Relaxed structures: HfZrSeTe3

In HfZrSeTe3, a fraction x of the Zr atoms was replaced by Ta. Every composition used one cell of 12 atoms with 2 of these sites, and the atoms and the lattice relaxed.

HfZrSeTe3 (started in Cm), relaxed in HSE06+D3(BJ) (our DFT code):
12
Lattice="7.1815 1.9236 -0.143 4.2131 -1.9207 5.8104 2.9672 -3.8455 -5.9547" pbc="T T T"
Se 7.762 -1.921 -4.813
Te 6.044 -3.843 -1.946
Te 6.045 0.002 -1.945
Te 9.718 -1.921 -1.326
Hf 14.285 -3.844 -0.278
Hf 7.104 -1.922 -0.134
Se 4.795 -1.92 1.141
Te 8.275 -3.843 1.603
Te 8.276 0.001 1.604
Zr 12.845 -1.922 2.633
Zr 5.664 -0.001 2.777
Te 6.751 -1.92 4.628

HfZrSeTe3 (Cm), relaxed in optB88-vdW (CP2K):
{"group": "Cm", "cell": {"a": 15.175, "b": 3.954, "c": 6.837, "beta": 116.76}, "sites": [["Hf", "2a", 0.4952, 0.5, 0.0022], ["Se", "2a", 0.3848, 0.5, 0.2158], ["Te", "2a", 0.1295, 0, 0.8005], ["Te", "2a", 0.1308, 0.5, 0.2919], ["Te", "2a", 0.3647, 0, 0.7001], ["Zr", "2a", 0.495, 0, 0.4894]]}

Hf2ZrTaSe2Te6 (P1), relaxed in rVV10 (our DFT code):
12
Lattice="7.5078 1.9416 0.0073 4.5307 -1.9404 6.0252 2.9767 -3.8833 -6.0189" pbc="T T T"
Se 8.056 -1.872 -4.684
Te 6.382 0.001 -1.868
Te 6.307 -3.883 -1.831
Te 10.08 -1.908 -1.204
Hf 14.924 -3.881 0.023
Hf 7.411 -1.942 0.015
Se 5.079 -2.01 1.337
Te 8.621 -3.881 1.81
Te 8.648 -0.002 1.779
Ta 6.028 -3.883 2.963
Zr 5.974 0.001 2.952
Te 7.112 -1.974 4.814

Hf2ZrTaSe2Te6 (P1), relaxed in HSE06+D3(BJ) (our DFT code):
12
Lattice="7.1605 1.8753 -0.0406 4.2833 -1.875 5.7702 2.8776 -3.7524 -5.8119" pbc="T T T"
Se 7.642 -1.809 -4.59
Te 6.035 0 -1.874
Te 5.966 -3.752 -1.84
Te 9.687 -1.846 -1.189
Hf 14.237 -3.75 -0.076
Hf 7.07 -1.878 -0.035
Se 4.765 -1.943 1.225
Te 8.273 -3.749 1.721
Te 8.299 -0.003 1.69
Ta 5.731 -3.752 2.818
Zr 5.683 0 2.806
Te 6.821 -1.906 4.622

Hf2ZrTaSe2Te6 (P1), relaxed in optB88-vdW (CP2K):
12
Lattice="7.5858 1.9417 0.0447 4.6077 -1.9401 6.06 2.9775 -3.8826 -6.0163" pbc="T T T"
Se 8.151 -1.866 -4.642
Te 6.395 -3.881 -1.78
Te 6.474 0.001 -1.819
Te 10.145 -1.907 -1.175
Hf 15.079 -3.88 0.101
Hf 7.496 -1.941 0.057
Se 5.175 -2.015 1.375
Te 8.686 -3.881 1.842
Te 8.712 0 1.81
Ta 6.102 -3.882 2.994
Zr 6.045 0.001 2.986
Te 7.173 -1.974 4.841

HfTaSeTe3 (P1), relaxed in r2SCAN+D3(BJ) (our DFT code):
12
Lattice="7.4462 1.879 0.1072 4.5742 -1.8771 5.9675 2.871 -3.7563 -5.8609" pbc="T T T"
Se 7.931 -1.877 -4.44
Te 6.294 -3.755 -1.74
Te 6.294 0.001 -1.74
Te 9.967 -1.878 -1.091
Hf 7.351 -1.877 0.118
Hf 14.797 -3.754 0.225
Se 5.06 -1.877 1.42
Te 8.567 -3.755 1.88
Te 8.567 0.001 1.88
Ta 6 -3.755 2.984
Ta 6 0.001 2.984
Te 7.095 -1.878 4.77

HfTaSeTe3 (P1), relaxed in rVV10 (our DFT code):
12
Lattice="7.4898 1.9051 0.0849 4.5822 -1.9025 6.0188 2.9063 -3.8077 -5.9346" pbc="T T T"
Se 7.966 -1.902 -4.527
Te 6.318 -3.806 -1.786
Te 6.318 0.002 -1.785
Te 10.049 -1.903 -1.122
Hf 7.389 -1.902 0.1
Hf 14.878 -3.805 0.184
Se 5.059 -1.902 1.408
Te 8.637 -3.807 1.879
Te 8.637 0.001 1.88
Ta 6.028 -3.806 2.994
Ta 6.029 0.001 2.995
Te 7.142 -1.903 4.813

HfTaSeTe3 (P1), relaxed in HSE06+D3(BJ) (our DFT code):
12
Lattice="7.1289 1.8349 0.0387 4.3268 -1.8307 5.757 2.8001 -3.6663 -5.7198" pbc="T T T"
Se 7.536 -1.831 -4.431
Te 5.956 -3.663 -1.79
Te 5.957 0.003 -1.789
Te 9.644 -1.832 -1.097
Hf 7.035 -1.831 0.048
Hf 14.163 -3.662 0.086
Se 4.735 -1.831 1.288
Te 8.275 -3.664 1.789
Te 8.276 0.002 1.79
Ta 5.721 -3.664 2.848
Ta 5.722 0.002 2.849
Te 6.843 -1.832 4.622

HfTaSeTe3 (started in P1), relaxed in optB88-vdW (CP2K):
{"group": "Cm", "cell": {"a": 15.146, "b": 3.81, "c": 6.612, "beta": 115.21}, "sites": [["Hf", "2a", 0.4941, 0.5, 0.0032], ["Se", "2a", 0.3849, 0.5, 0.2289], ["Ta", "2a", 0.4974, 0, 0.49], ["Te", "2a", 0.1276, 0, 0.7898], ["Te", "2a", 0.1316, 0.5, 0.296], ["Te", "2a", 0.3644, 0, 0.6922]]}
